AgAlSTe (C2)

This crystal was modelled from CuAlSTe (I212121; itself made from CuAlTe2 by substitution) by replacing Cu by Ag, then rearranging the S and Te atoms into a pattern of space group C2.

VASP relaxed the cell in r2SCAN, with PBE PAW potentials (Al, S, Ag, Te), a 450 eV cutoff, Gaussian smearing of 0.02 eV. That geometry also served for the hybrid HSE06@PBE (GPAW).

Computing times, on virtual CPUs of a shared Intel Xeon server
Method | k-points | One run
r2SCAN (VASP) | 4×4×3 | not given
r2SCAN (GPAW) | 4×4×3 | 11 min on 8 CPUs
mBJ (VASP) | 4×4×3 | not given
HSE06@PBE (GPAW) | 2×2×2 | 2.5 min on 4 CPUs
One run is the wall time to compute the 16-atom cell from scratch, at fixed geometry with those k-points, plus any analysis of its bands, orbitals and charges, which differs between methods.

Spin-orbit coupling is left out of the properties listed below, though the crystal holds Te. The formation energy's elemental references include the S8 molecule.

The crystal is monoclinic (C2). Its primitive cell in POSCAR format:
AgAlSTe
1.0
3.0052 3.0612 5.5059
-3.0052 -3.0612 5.5059
6.0369 -6.1471 0
Al S Te Ag
4 4 4 4
Direct
0.247 0.497 0.125
0.7463 0.9963 0.625
0.7492 0.5013 0.3495
0.2513 0.9992 0.9005
0.1539 0.8362 0.1018
0.5862 0.4039 0.1482
0.0877 0.4073 0.3362
0.1573 0.3377 0.9138
0.6324 0.3766 0.613
0.1266 0.8824 0.637
0.6318 0.8749 0.8836
0.6249 0.8818 0.3664
0.7959 0.0459 0.125
0.2191 0.4691 0.625
0.2096 0.0308 0.3493
0.7808 0.4596 0.9007

At 0 K, the machine-learned potential SevenNet-l3i5 finds almost no stiffness against one strain. In r2SCAN another ordering, of space group Cc, lies 16 meV/atom lower.

Property | Method and value
Band gap (eV) | r2SCAN gives 1.55, HSE06@PBE gives 1.95
Formation energy (eV/atom) | r2SCAN gives −0.632
Volume per atom (Å³) | r2SCAN gives 25.43
Harmonic-mean electron mass (m_e) | r2SCAN gives 0.209

In r2SCAN the gap is nearly direct in this ordered cell; the valence edge is mainly Te p and Ag d. LDA in the program GPAW disagrees on the band gap, giving 0.89 eV. PBEsol in the program VASP disagrees on the band gap, giving 0.94 eV.